Computed properties of Co3NiGe8 (C2)

The starting structure is that of CoGe2 (Cmce), with 1/4 of the Co replaced by Ni in one ordered arrangement.

The geometry is from r2SCAN (VASP, 500 eV cutoff) under symmetry constraints. Single-point runs followed with BEEF-vdW (VASP). Values from PBEsol (Quantum ESPRESSO) and the machine-learned potential PET-OMat-S follow a separate relaxation.

Computing times, on virtual CPUs of a shared Intel Xeon server
Method | k-points | One run
r2SCAN (VASP) | 6×6×6 | not given
r2SCAN (GPAW) | 6×6×6 | 5.8 min on 8 CPUs
PBEsol (Quantum ESPRESSO) | 6×6×6 | not given
BEEF-vdW (VASP) | 6×6×6 | not given
PET-OMat-S | n/a | under 1 s on 1 CPU
One run is the wall time to compute the 12-atom cell from scratch, at fixed geometry with those k-points, plus any analysis of its bands, orbitals and charges, which differs between methods.

The properties listed below are for a state with no moment on Co or Ni. BEEF-vdW is a GGA with nonlocal correlation for dispersion forces, fitted with surface chemistry in mind. The density of states is a broadened average over interpolated bands, and can be 20% or more from the value at the Fermi level itself.

Property | Method and value
Formation energy (eV/atom) | r2SCAN gives −0.068, PBEsol gives −0.235, PET-OMat-S gives −0.164
Volume per atom (Å³) | r2SCAN gives 14.23, PBEsol gives 14.08, PET-OMat-S gives 14.76
Bulk modulus (GPa) | PET-OMat-S gives 119
Density of states within 0.4 eV of E_F (states/eV per atom) | r2SCAN gives 0.30, PBEsol gives 0.33, BEEF-vdW gives 0.34

It has no band gap in r2SCAN.

At 0 K, PET-OMat-S finds no imaginary vibration at the zone centre.

Monoclinic, C2 (No. 5), with a = 5.627 Å, b = 10.783 Å, c = 5.627 Å, β = 90.1°
Co 2a (0, 0.6167, 0), 2a (0, 0.3804, 0), 2b (0, 0.8852, 1/2)
Ni 2b (0, 0.1183, 1/2)
Ge 4c (0.155, 0.4986, 0.661), 4c (0.340, 0.4989, 0.155), 4c (0.255, 0.2511, 0.250), 4c (0.249, 0.7511, 0.247)